K4AuCuAsP (Cm)

K4AuCuAsP was modelled from K4AuCuAs2 (C2/m) by replacing 50% of the As by P in an ordered pattern.

How was it computed?
r2SCAN: meta-GGA DFT (VASP), gave the structure
HSE06: hybrid DFT (VASP), relaxed for itself
PBEsol: plane-wave DFT (GPAW), relaxed for itself
MACE-MPA-0: machine-learned potential, relaxed for itself

Computing times, on virtual CPUs of a shared AMD EPYC server
Method | k-points | One run
r2SCAN (VASP) | 4×4×4 | not given
r2SCAN (GPAW) | 4×4×4 | 5.9 min on 4 CPUs
PBEsol (GPAW) | 4×4×4 | 4.2 min on 2 CPUs
MS1 (VASP) | 4×4×4 | not given
SCAN (GPAW) | 4×4×4 | 6.4 min on 4 CPUs
DD-RSH-CAM (VASP) | 3×3×3 | not given
HSE06 (VASP) | 3×3×3 | not given
MACE-MPA-0 | n/a | under 1 s on 1 CPU
One run is the wall time to compute the 8-atom cell from scratch, at fixed geometry with those k-points, plus any analysis of its bands, orbitals and charges, which differs between methods. One run of DD-RSH-CAM (VASP) leaves out the run for its permittivity. Semilocal runs correct the energies, forces and stresses of HSE06 (VASP) for a coarse k-mesh, and a single run's time leaves them out.

The formation energy's elemental references include orthorhombic P. The HSE06 k-mesh is coarse, which can put its gap about 0.05 eV off.

Where are the atoms?
The crystal is monoclinic, Cm (No. 8), with a = 7.547 Å, b = 9.895 Å, c = 5.918 Å, β = 91.3°. Its sites are K 4b (0.143, 0.329, 0.254), 4b (0.352, 0.169, 0.748); Cu 2a (0.007, 0, 0.003); P 2a (0.244, 0, 0.233); As 2a (0.754, 0, 0.766); Au 2a (0.005, 0, 0.494).

What does the calculation predict?
Property | r2SCAN | HSE06 | PBEsol | MACE-MPA-0
Band gap (eV) | 1.27 | 1.71 | 1.00 | n/a
Formation energy (eV/atom) | −0.538 | −0.481 | −0.408 | −0.431
Volume per atom (Å³) | 27.62 | 28.29 | 26.98 | 28.26
Bulk modulus (GPa) | 25 | n/a | 25 | 21
Harmonic-mean electron mass (m_e) | 0.375 | n/a | 0.343 | n/a
Harmonic-mean hole mass (m_e) | 1.73 | n/a | 1.69 | n/a
Shear modulus (GPa) | 13 | n/a | 12 | 10
Debye temperature from elasticity (K) | 197 | n/a | 191 | 179

In r2SCAN the gap is indirect; the valence edge is mainly Cu d, As p and P p.

What is known of its stability?
At 0 K, PBEsol finds no imaginary vibration at the zone centre.